Relaxed structures: CaRu2BGe2

One point defect at a time was put into CaRu2BGe2: B vacancy; Ca-on-Ru antisite. The perfect cell has 24 atoms. Its lattice was held, and the atoms relaxed.

A neutral B vacancy in CaRu2BGe2 (P4/mmm), 24-atom cell, relaxed in r2SCAN:
{"group": "I4/mmm", "cell": {"a": 8.295, "c": 11.009}, "sites": [["B", "2a", 0, 0, 0], ["B", "4c", 0, 0.5, 0], ["Ca", "4d", 0, 0.5, 0.25], ["Ca", "4e", 0, 0, 0.2559], ["Ge", "16m", 0.2454, 0.2454, 0.3669], ["Ru", "8i", 0, 0.2451, 0], ["Ru", "8j", 0, 0.2616, 0.5]]}

A neutral B vacancy in CaRu2BGe2 (P4/mmm), 24-atom cell, relaxed in PBEsol:
{"group": "I4/mmm", "cell": {"a": 8.256, "c": 10.944}, "sites": [["B", "2a", 0, 0, 0], ["B", "4c", 0, 0.5, 0], ["Ca", "4d", 0, 0.5, 0.25], ["Ca", "4e", 0, 0, 0.2558], ["Ge", "16m", 0.2457, 0.2457, 0.3665], ["Ru", "8i", 0, 0.2457, 0], ["Ru", "8j", 0, 0.2598, 0.5]]}

A neutral Ca-on-Ru antisite in CaRu2BGe2 (P4/mmm), 24-atom cell, relaxed in r2SCAN:
{"group": "Imm2", "cell": {"a": 8.295, "b": 8.295, "c": 11.009}, "sites": [["B", "4c", 0.2241, 0, 0.5221], ["B", "4c", 0.2499, 0.5, 0.5074], ["Ca", "2b", 0, 0.5, 0.9865], ["Ca", "4c", 0.2465, 0.5, 0.2594], ["Ca", "4c", 0.2499, 0.5, 0.7498], ["Ge", "4d", 0, 0.2321, 0.8507], ["Ge", "4d", 0, 0.2392, 0.1372], ["Ge", "4d", 0, 0.2452, 0.6311], ["Ge", "4d", 0, 0.2549, 0.3581], ["Ru", "2a", 0, 0, 0.4667], ["Ru", "2a", 0, 0, 0.9993], ["Ru", "2b", 0, 0.5, 0.4934], ["Ru", "8e", 0.2429, 0.2463, 0.501]]}

A neutral Ca-on-Ru antisite in CaRu2BGe2 (P4/mmm), 24-atom cell, relaxed in PBEsol:
{"group": "Imm2", "cell": {"a": 8.256, "b": 8.256, "c": 10.944}, "sites": [["B", "4c", 0.2251, 0, 0.5237], ["B", "4c", 0.2498, 0.5, 0.5093], ["Ca", "2b", 0, 0.5, 0.985], ["Ca", "4c", 0.2466, 0.5, 0.2604], ["Ca", "4c", 0.2495, 0, 0.2498], ["Ge", "4d", 0, 0.2315, 0.8513], ["Ge", "4d", 0, 0.2403, 0.1359], ["Ge", "4d", 0, 0.2436, 0.6307], ["Ge", "4d", 0, 0.2562, 0.3574], ["Ru", "2a", 0, 0, 0.4666], ["Ru", "2a", 0, 0, 0.999], ["Ru", "2b", 0, 0.5, 0.4942], ["Ru", "8e", 0.2436, 0.2465, 0.4999]]}
